Relaxed structures: GdLuO3

In GdLuO3, every Lu atom was replaced by Sc, Y or La. Each began in the structure of GdLuO3, and the atoms and the lattice relaxed within its symmetry.

GdScO3 (P3m1), held on the lattice of GdLuO3, spin-polarized, relaxed in PBEsol (VASP):
{"group": "P3m1", "cell": {"a": 3.618, "c": 5.746}, "sites": [["Gd", "1a", 0, 0, 0.2235], ["O", "1a", 0, 0, 0.6741], ["O", "1b", "1/3", "2/3", 0.3718], ["O", "1c", "2/3", "1/3", 0.0055], ["Sc", "1b", "1/3", "2/3", 0.7251]]}
